Relaxed structures: C

In pure C, every C atom was replaced by Si, Ge or Sn. Each began in the structure of C, and the atoms and the lattice relaxed within its symmetry.

Ge (Fd-3m), relaxed in AM05 (ABINIT):
{"group": "Fd-3m", "origin": 2, "cell": {"a": 5.684}, "sites": [["Ge", "8b", 0.125, 0.125, 0.625]]}

Sn (Fd-3m), relaxed in AM05 (ABINIT):
{"group": "Fd-3m", "origin": 2, "cell": {"a": 6.561}, "sites": [["Sn", "8b", 0.125, 0.125, 0.625]]}
